Computed properties of B4Al2PSb5 (P3m1)

B4Al2PSb5 was derived from Ga4Al2PSb5 (P3m1; itself made from GaSb by substitution) by replacing Ga by B.

How was it computed?
r2SCAN: meta-GGA DFT (our DFT code), gave the structure
PBEsol: plane-wave DFT (our DFT code), relaxed for itself

Computing times, on virtual CPUs of a shared AMD EPYC server
Method | k-points | One run
r2SCAN (our DFT code) | 9×9×2 | 63 s on 1 CPU
PBEsol (our DFT code) | 9×9×2 | 33 s on 1 CPU
r2SCAN+SOC (our DFT code) | 9×9×2 | 1.7 min on 2 CPUs
OFR2 (VASP) | 9×9×2 | not given
HSE06 (VASP) | 8×8×2 | not given
One run is the wall time to compute the 12-atom cell from scratch, at fixed geometry with those k-points, plus any analysis of its bands, orbitals and charges, which differs between methods. HSE06 (VASP) takes its exact exchange from every second k-point along each axis.

The formation energy's elemental references include orthorhombic P. The hardness isn't simulated, but is estimated as 0.151 times the shear modulus, by Teter's empirical rule. In tests on known covalent crystals, that was typically within 20% of the measured hardness, and at times 50% off. It leaves out the hardening of real samples by alloying, dopants and other defects.

What does the calculation predict?
Property | Method and value
Formation energy (eV/atom) | r2SCAN gives 0.167, PBEsol gives 0.236
Volume per atom (Å³) | r2SCAN gives 20.23, PBEsol gives 19.85
Bulk modulus (GPa) | PBEsol gives 87
Vickers hardness estimate (GPa) | PBEsol gives 7.6

It has no band gap in r2SCAN. It has none in HSE06 either.

What is known of its stability?
At 0 K, r2SCAN finds no imaginary vibration at the zone centre. In r2SCAN it is unstable against its elements.

Where are the atoms?
data_B4Al2PSb5
_symmetry_space_group_name_H-M 'P3m1'
_symmetry_Int_Tables_number 156
_cell_length_a 3.805
_cell_length_b 3.805
_cell_length_c 19.363
_cell_angle_alpha 90
_cell_angle_beta 90
_cell_angle_gamma 120
loop_
_atom_site_label
_atom_site_fract_x
_atom_site_fract_y
_atom_site_fract_z
Al1 0.6667 0.3333 0.1746
Al2 0.6667 0.3333 0.8144
P1 0.3333 0.6667 0.7703
B1 0.3333 0.6667 0.992
B2 0.6667 0.3333 0.5082
B3 0.3333 0.6667 0.3512
B4 0.3333 0.6667 0.6668
Sb1 0.6667 0.3333 0.3124
Sb2 0.3333 0.6667 0.1101
Sb3 0.6667 0.3333 0.6265
Sb4 0.3333 0.6667 0.4698
Sb5 0.6667 0.3333 0.9535